Computed properties of PtNiCu3 (P3m1)

PtNiCu3 was derived from PtNiAl3 (P3m1; itself made from Al3Ni2 by substitution) by replacing Al by Cu.

VASP relaxed the cell in PBEsol, with PBE PAW potentials (Ni, Cu, Pt), a 500 eV cutoff, Gaussian smearing of 0.1 eV. A copy was also relaxed with the machine-learned potential PET-OMat-S.

Computing times, on virtual CPUs of a shared server
Method | k-points | One run
PBEsol (VASP) | 10×10×7 | 80 s on 1 CPU
SCAN (VASP) | 10×10×7 | 5.1 min on 1 CPU
PET-OMat-S | n/a | under 1 s on 1 CPU
One run is the wall time to compute the 5-atom cell from scratch, at fixed geometry with those k-points, plus any analysis of its bands, orbitals and charges, which differs between methods.

An atom moved by 0.8 Å as the cell relaxed, so its bonds may not be those that it was built with. A machine-learned potential finds that this structure, once disturbed, distorts and gains at least 79 meV per atom. The properties listed below are for a state with no moment on Ni. The plasma energy is the unscreened one, from the bands' slopes on the Fermi surface, which was sampled on a fine grid of its own, and not on the k-mesh. It is not the plasmon's energy, which is shifted by transitions between bands. Among metals that have been measured, Drude fits to optical data mostly come within 10% of such values for simple and noble metals. They are up to about 40% lower for transition metals and their compounds, and lower still for strongly correlated ones. The mean over directions is a root mean square, and can be far from the value in any one direction: here the values in the basal plane and along c differ by a factor of up to 1.6. Spin-orbit coupling can matter with Pt: in tests on metals with 5d elements, it lowered the plasma energy by 5% typically and 17% at most. The product ρλ of resistivity and mean free path follows from the Fermi surface alone, which was sampled on a fine grid of its own, and not on the k-mesh. It assumes one mean free path λ for all electrons, and gives neither ρ nor λ by itself. The smaller it is, the less resistivity a thin film's or wire's surfaces add. As a guide to real films it is rough: among metals that have been measured, fits to resistivity against thickness match it for some, and are larger for most, at times tenfold. The mean over directions is a harmonic one, and can be far from the value in any one direction: here the values in the basal plane and along c differ by a factor of up to 1.7. Spin-orbit coupling can matter with Pt: in tests on W and Pt, it raised ρλ by 10 to 25%.

Property | PBEsol | PET-OMat-S
Formation energy (eV/atom) | 0.177 | 0.147
Volume per atom (Å³) | 13.16 | 13.73
Drude plasma energy (mean over directions), in eV | 3.89 | n/a
Resistivity times mean free path, ρλ (mean over directions), in 10⁻¹⁶ Ω m² | 13.1 | n/a

It has no band gap in PBEsol, and the states at the Fermi level are mainly Ni d, Pt d and Cu d.

At 0 K, PET-OMat-S finds it unstable, with imaginary vibration in a supercell of 40 atoms (down to 33i cm⁻¹). In PBEsol it is unstable against its elements.

Trigonal, P3m1 (No. 156), with a = 3.936 Å, c = 4.904 Å
Cu 1a (0, 0, 0.817), 1b (1/3, 2/3, 0.652), 1c (2/3, 1/3, 0.436)
Ni 1c (2/3, 1/3, 0.939)
Pt 1b (1/3, 2/3, 0.156)